Computed properties of Pt3AuAl8 (Pm-3m)

Pt3AuAl8 was built from AuAl2 (Fm-3m) by replacing 75% of the Au by Pt in an ordered pattern.

Method
Our DFT code relaxed the cell in r2SCAN, with our DFT code's soft PAW datasets, plane waves to 500 eV, Gaussian smearing of 0.1 eV. That geometry also served for RPA@r2SCAN (VASP). A copy was also relaxed with the hybrid HSE06 (our DFT code) and PBEsol (our DFT code).

Computing times, on virtual CPUs of a shared AMD EPYC server
Method | k-points | One run
r2SCAN (our DFT code) | 5×5×5 | 17 s on 1 CPU
r2SCAN (VASP) | 5×5×5 | not given
PBEsol (our DFT code) | 5×5×5 | 11 s on 1 CPU
rMS-RPBEl (VASP) | 5×5×5 | not given
LAK (VASP) | 5×5×5 | not given
HSE06 (our DFT code) | 5×5×5 | 33 s on 4 CPUs
RPA@r2SCAN (VASP) | n/a | not given
One run is the wall time to compute the 12-atom cell from scratch, at fixed geometry with those k-points, plus any analysis of its bands, orbitals and charges, which differs between methods. The RPA's time for a cell covers about twenty starts of its program, on the primitive cell and several k-meshes, which count as one run.

The RPA's numerical error is about 5 meV per atom in a crystal with a clear gap and 15 in one without, or at times three times that, so it doesn't resolve smaller differences. HSE06 tends to make a metal's bands too wide and its moments too large, so a GGA is often nearer to measurement. The density of states is a broadened average over interpolated bands, and can be 20% or more from the value at the Fermi level itself.

Properties
Formation energy (eV/atom): r2SCAN gives −0.857, HSE06 gives −0.878, PBEsol gives −0.776, RPA@r2SCAN gives −0.803
Volume per atom (Å³): r2SCAN gives 17.40, HSE06 gives 17.42, PBEsol gives 17.32
Bulk modulus (GPa): HSE06 gives 132, PBEsol gives 132
Density of states within 0.4 eV of E_F (states/eV per atom): r2SCAN gives 0.35, HSE06 gives 0.32, PBEsol gives 0.37
Shear modulus (GPa): PBEsol gives 36
Debye temperature from elasticity (K): PBEsol gives 277

It has no band gap in r2SCAN. It has none in HSE06 either.

Stability
At 0 K, r2SCAN finds no imaginary vibration at the zone centre. In RPA@r2SCAN (VASP), at the r2SCAN geometry, this crystal's energy of mixing from AuAl2 and PtAl2 in the Fm-3m structure is −11.0 meV/atom.

Structure
The crystal is cubic, Pm-3m (No. 221), with a = 5.933 Å. Its sites are Al 8g (0.245, 0.245, 0.245); Pt 3d (0, 0, 1/2); Au 1b (1/2, 1/2, 1/2).